Relaxed structures: TaRhSi

The amount of Ag in TaRhSi was varied, by putting it in place of one Rh atom in cells of 24 and 12 atoms. In each cell the atoms and the lattice relaxed.

TaRhSi (Pnma), relaxed in SOGGA11 (VASP):
{"group": "Pnma", "cell": {"a": 6.433, "b": 3.781, "c": 7.305}, "sites": [["Rh", "4c", 0.1446, 0.25, 0.4348], ["Si", "4c", 0.2304, 0.75, 0.6229], ["Ta", "4c", 0.0243, 0.25, 0.8275]]}

Ag substituting for Rh in TaRhSi (Pnma), 12.5% Ag, relaxed in r2SCAN (VASP):
24
Lattice="-6.4008 3.7425 -0.0178 6.4008 3.7425 0.0178 -0.0204 -3.7425 -7.342" pbc="T T T"
Rh -2.307 0.949 -6.889
Rh 4.094 0.922 -6.871
Si -4.705 0.938 -6.428
Si 1.696 0.933 -6.41
Ta -0.168 -0.936 -6.093
Ta -0.193 2.807 -6.134
Ta -3.368 2.807 -4.947
Ta 2.997 2.807 -4.941
Si -1.508 0.889 -4.643
Si 4.893 0.983 -4.625
Rh 0.92 0.942 -4.13
Rh 0.92 4.672 -4.13
Rh -0.927 -0.936 -3.2
Ag -0.957 2.807 -3.201
Si -4.916 2.807 -2.771
Si 1.543 2.807 -2.723
Ta -3.045 0.926 -2.406
Ta 3.356 0.946 -2.388
Ta 0.177 0.934 -1.234
Ta 0.177 4.68 -1.234
Si -1.747 2.807 -0.854
Si 4.689 2.807 -0.921
Rh -4.147 2.807 -0.48
Rh 2.283 2.807 -0.452

Ag substituting for Rh in TaRhSi (Pnma), 12.5% Ag, relaxed in PBEsol (VASP):
24
Lattice="-6.3622 3.7349 -0.0181 6.3622 3.7349 0.0181 -0.0207 -3.7349 -7.3114" pbc="T T T"
Rh -2.29 0.948 -6.866
Rh 4.072 0.92 -6.848
Si -4.68 0.935 -6.401
Si 1.683 0.932 -6.383
Ta -0.17 -0.934 -6.059
Ta -0.194 2.801 -6.103
Ta -3.352 2.801 -4.933
Ta 2.978 2.801 -4.925
Si -1.501 0.89 -4.622
Si 4.861 0.978 -4.604
Rh 0.915 0.941 -4.108
Rh 0.915 4.661 -4.108
Rh -0.924 -0.934 -3.193
Ag -0.954 2.801 -3.191
Si -4.886 2.801 -2.759
Si 1.533 2.801 -2.712
Ta -3.025 0.925 -2.39
Ta 3.337 0.942 -2.372
Ta 0.178 0.932 -1.236
Ta 0.178 4.67 -1.236
Si -1.731 2.801 -0.853
Si 4.664 2.801 -0.918
Rh -4.123 2.801 -0.474
Rh 2.267 2.801 -0.444

Ag substituting for Rh in TaRhSi (Pnma), 12.5% Ag, relaxed in SOGGA11 (VASP):
24
Lattice="-6.4594 3.7829 -0.0204 6.4594 3.7829 0.0204 -0.0236 -3.7829 -7.3579" pbc="T T T"
Rh 4.13 0.93 -6.88
Rh -2.329 0.961 -6.9
Si -4.736 0.948 -6.451
Si 1.723 0.943 -6.43
Ta -0.193 2.837 -6.163
Ta -0.158 -0.946 -6.111
Ta -3.39 2.837 -4.955
Ta 3.022 2.837 -4.949
Si -1.515 0.89 -4.651
Si 4.945 1.001 -4.63
Rh 0.932 0.949 -4.147
Rh 0.932 4.725 -4.147
Rh -0.942 -0.946 -3.198
Ag -0.97 2.837 -3.196
Si -4.977 2.837 -2.793
Si 1.552 2.837 -2.735
Ta -3.084 0.936 -2.418
Ta 3.375 0.955 -2.398
Ta 0.175 0.938 -1.222
Ta 0.175 4.737 -1.222
Si 4.716 2.837 -0.916
Si -1.779 2.837 -0.829
Rh -4.19 2.837 -0.493
Rh 2.302 2.837 -0.459

Ag substituting for Rh in TaRhSi (Pnma), 25% Ag, relaxed in r2SCAN (VASP):
12
Lattice="0 -3.7502 0 -6.4178 0 -0.0374 -0.043 0 -7.3897" pbc="T T T"
Rh -2.353 -2.813 -6.961
Si -4.741 -2.813 -6.468
Ta -0.209 -0.938 -6.197
Ta -3.413 -0.938 -5.007
Si -1.524 -2.813 -4.741
Rh -5.482 -2.813 -4.182
Ag -0.964 -0.938 -3.219
Si -4.88 -0.938 -2.771
Ta -3.066 -2.813 -2.424
Ta -6.227 -2.813 -1.229
Si -1.755 -0.938 -0.885
Rh -4.151 -0.938 -0.479

Ag substituting for Rh in TaRhSi (Pnma), 25% Ag, relaxed in PBEsol (VASP):
12
Lattice="0 -3.748 0 -6.3715 0 -0.037 -0.0425 0 -7.3518" pbc="T T T"
Rh -2.33 -2.811 -6.929
Si -4.709 -2.811 -6.435
Ta -0.207 -0.937 -6.154
Ta -3.392 -0.937 -4.988
Si -1.516 -2.811 -4.71
Rh -5.448 -2.811 -4.153
Ag -0.96 -0.937 -3.206
Si -4.843 -0.937 -2.76
Ta -3.04 -2.811 -2.405
Ta -6.18 -2.811 -1.235
Si -1.735 -0.937 -0.882
Rh -4.123 -0.937 -0.474

Ag substituting for Rh in TaRhSi (Pnma), 25% Ag, relaxed in SOGGA11 (VASP):
12
Lattice="0 -3.7897 0 -6.4893 0 -0.0442 -0.0512 0 -7.4173" pbc="T T T"
Rh -2.39 -2.842 -6.99
Si -4.783 -2.842 -6.499
Ta -0.211 -0.947 -6.24
Ta -3.451 -0.947 -5.026
Si -1.539 -2.842 -4.77
Rh -5.531 -2.842 -4.215
Ag -0.982 -0.947 -3.216
Si -4.941 -0.947 -2.796
Ta -3.117 -2.842 -2.444
Ta -6.297 -2.842 -1.213
Si -1.799 -0.947 -0.869
Rh -4.203 -0.947 -0.493
